Relaxed structures: Ti4NbN5

One point defect at a time was put into Ti4NbN5: N vacancy (next to 1 Nb and 5 Ti); N vacancy (next to 2 Nb and 4 Ti). The perfect cell has 30 atoms. Its lattice was held, and the atoms relaxed.

A neutral N vacancy (next to 1 Nb and 5 Ti) in Ti4NbN5 (C2/m), 30-atom cell, relaxed in PBE (VASP):
29
Lattice="-5.0316 -4.5389 0.0056 -5.0316 4.5389 0.0056 3.6666 0 -6.4693" pbc="T T T"
N -1.349 -1.527 -6.455
N -1.378 1.513 -6.46
N -6.381 0.014 -6.449
Ti -2.682 -0.064 -5.857
Ti -2.682 3.089 -5.857
Ti -2.745 -3.026 -5.785
N -4.119 -1.501 -5.198
N 0.912 -0.012 -5.203
Ti -0.429 1.513 -4.559
Ti -0.491 -1.448 -4.496
Ti -5.522 -0.065 -4.491
N -1.73 -3.026 -3.923
N -1.781 0.015 -3.908
N -1.781 3.011 -3.908
Nb -3.174 -1.532 -3.218
Nb -8.206 0.019 -3.212
Nb -3.193 1.513 -3.215
N -4.642 -3.026 -2.555
N -4.617 -0.007 -2.566
N -4.617 3.033 -2.566
Ti -5.964 -1.486 -1.919
Ti -0.933 -0.027 -1.925
Ti -5.97 1.513 -1.928
N -2.264 1.513 -1.261
N -2.288 -1.526 -1.225
N -7.32 0.014 -1.219
Ti -3.713 -3.026 -0.708
Ti -3.665 0.014 -0.648
Ti -3.665 3.012 -0.648

A neutral N vacancy (next to 2 Nb and 4 Ti) in Ti4NbN5 (C2/m), 30-atom cell, relaxed in PBE (VASP):
29
Lattice="-5.0316 -4.5389 0.0056 -5.0316 4.5389 0.0056 3.6666 0 -6.4693" pbc="T T T"
N -6.393 0 -6.453
N -1.371 -1.503 -6.448
N -1.371 1.503 -6.448
Ti -2.758 0 -5.887
Ti -2.758 -3.034 -5.814
Ti -2.758 3.034 -5.814
N -4.117 -1.502 -5.208
N 0.876 0 -5.19
N -4.117 1.502 -5.208
Ti -0.401 -1.577 -4.556
Ti -0.401 1.577 -4.556
Ti -5.467 0 -4.503
N -1.764 -3.014 -3.91
N -1.764 3.014 -3.91
Nb -3.221 -1.522 -3.213
Nb -8.206 0 -3.243
Nb -3.221 1.522 -3.213
N -4.631 -3.048 -2.561
N -4.631 3.048 -2.561
N -4.636 0 -2.538
Ti -5.945 -1.523 -1.928
Ti -0.915 0 -1.865
Ti -5.945 1.523 -1.928
N -2.262 -1.517 -1.261
N -7.323 0 -1.259
N -2.262 1.517 -1.261
Ti -3.675 -2.993 -0.636
Ti -3.636 0 -0.644
Ti -3.675 2.993 -0.636
